Relaxed structures: Ba2HgZnO4

In Ba2HgZnO4, every Zn atom was replaced by Mg, Co, Cu or Cd. Each began in the structure of Ba2HgZnO4, and the atoms and the lattice relaxed within its symmetry.

Ba2HgCdO4 (P4/mmm), held on the lattice of Ba2HgZnO4, relaxed in PBEsol (VASP):
{"group": "P4/mmm", "cell": {"a": 3.987, "c": 9.225}, "sites": [["Ba", "2h", 0.5, 0.5, 0.2921], ["Cd", "1b", 0, 0, 0.5], ["Hg", "1a", 0, 0, 0], ["O", "2e", 0, 0.5, 0.5], ["O", "2g", 0, 0, 0.2172]]}
